Relaxed structures: Ta4Zn5

One point defect at a time was put into Ta4Zn5: Zn vacancy (14-fold site); Ta-on-Zn antisite (14-fold site); Ta vacancy. The perfect cell has 27 atoms. Its lattice was held, and the atoms relaxed.

A neutral Zn vacancy (14-fold site) in Ta4Zn5 (I4/mmm), 27-atom cell, relaxed in PBE (VASP):
{"group": "Fmm2", "cell": {"a": 10.437, "b": 13.028, "c": 13.028}, "sites": [["Ta", "8c", 0, 0.1642, 0.4999], ["Ta", "8c", 0, 0.17, 0.1711], ["Ta", "16e", 0.1616, 0.1658, 0.0007], ["Ta", "16e", 0.1696, 0.1638, 0.6675], ["Zn", "4a", 0, 0, 0.3344], ["Zn", "4a", 0, 0, 0.6603], ["Zn", "8c", 0, 0.1703, 0.8321], ["Zn", "8d", 0.1534, 0, 0.1536], ["Zn", "8d", 0.1638, 0, 0.8335], ["Zn", "8d", 0.1724, 0, 0.5021], ["Zn", "16e", 0.168, 0.1703, 0.3359]]}

A neutral Ta-on-Zn antisite (14-fold site) in Ta4Zn5 (I4/mmm), 27-atom cell, relaxed in PBE (VASP):
{"group": "Fmm2", "cell": {"a": 10.437, "b": 13.028, "c": 13.028}, "sites": [["Ta", "4a", 0, 0, 0.9895], ["Ta", "8c", 0, 0.163, 0.5015], ["Ta", "8c", 0, 0.1671, 0.1684], ["Ta", "16e", 0.1658, 0.1658, 0.9985], ["Ta", "16e", 0.1672, 0.1657, 0.6698], ["Zn", "4a", 0, 0, 0.3389], ["Zn", "4a", 0, 0, 0.6641], ["Zn", "8c", 0, 0.1669, 0.8343], ["Zn", "8d", 0.1642, 0, 0.1622], ["Zn", "8d", 0.172, 0, 0.5056], ["Zn", "8d", 0.182, 0, 0.8264], ["Zn", "16e", 0.1634, 0.1723, 0.3344]]}

A neutral Ta vacancy in Ta4Zn5 (I4/mmm), 27-atom cell, relaxed in PBE (VASP):
{"group": "Imm2", "cell": {"a": 9.212, "b": 10.437, "c": 9.212}, "sites": [["Ta", "2b", 0, 0.5, 0.6708], ["Ta", "4c", 0.1702, 0, 0.4925], ["Ta", "4d", 0, 0.1607, 0.6692], ["Ta", "4d", 0, 0.1638, 0.3256], ["Ta", "8e", 0.1597, 0.3282, 0.5022], ["Zn", "2b", 0, 0.5, 0.9869], ["Zn", "4c", 0.1652, 0, 0.8465], ["Zn", "4c", 0.1728, 0, 0.1616], ["Zn", "4d", 0, 0.1796, 0.001], ["Zn", "8e", 0.1586, 0.3534, 0.1808], ["Zn", "8e", 0.1756, 0.3268, 0.8215]]}
